Computed properties of Y4Te5Se3 (Fmm2)

This crystal was derived from YTe2 (P4/nmm) by replacing 37.5% of the Te by Se in an ordered pattern.

Method
We optimised the atoms and lattice with plane-wave r2SCAN, keeping the symmetry. For comparison we relaxed it with PBEsol and the machine-learned potential PET-MAD-S 1.6.

Computing times, on virtual CPUs of a shared Intel Xeon server
Method | k-points | One run
r2SCAN | 5×5×5 | 4.5 min on 1 CPU
PBEsol | 5×5×5 | 2.8 min on 1 CPU
HSE06 | 5×5×5 | 2.9 min on 8 CPUs
PET-MAD-S 1.6 | n/a | under 1 s on 1 CPU
One run is the wall time to compute the 12-atom cell from scratch, at fixed geometry with those k-points, plus any analysis of its bands, orbitals and charges, which differs between methods.

A machine-learned potential finds that this structure, once disturbed, distorts and gains at least 18 meV per atom. The density of states is a broadened average over interpolated bands, and can be 20% or more from the value at the Fermi level itself.

Properties
Property | Method and value
Formation energy (eV/atom) | r2SCAN gives −1.489, PBEsol gives −1.348, PET-MAD-S 1.6 gives −1.501
Volume per atom (Å³) | r2SCAN gives 26.89, PBEsol gives 25.71, PET-MAD-S 1.6 gives 26.75
Bulk modulus (GPa) | PBEsol gives 71, PET-MAD-S 1.6 gives 63
Density of states within 0.4 eV of E_F (states/eV per atom) | r2SCAN gives 0.16, PBEsol gives 0.19

It has no band gap in r2SCAN, and the states at the Fermi level are mainly Te p and Se p. It has none in HSE06 either.

Stability
At 0 K, r2SCAN finds no imaginary vibration at the zone centre, though PET-MAD-S 1.6 finds it unstable, with imaginary vibration in a supercell of 48 atoms (down to 91i cm⁻¹).

Structure
The crystal is orthorhombic (Fmm2). Its primitive cell in extended XYZ format, in Å:
12
Lattice="-4.2877 4.299 0 -4.2877 -4.299 0 4.2877 0 8.752" pbc="T T T"
Y -6.432 0 2.347
Y -2.144 0 2.347
Y 0 2.15 6.477
Y 0 -2.15 6.329
Se -4.288 4.286 0.015
Se -4.288 0.013 0.015
Se -4.288 2.15 3.204
Te -2.164 -2.15 0.007
Te -6.411 -2.15 0.007
Te 2.144 0 5.492
Te -2.144 0 5.492
Te -4.288 -2.15 3.276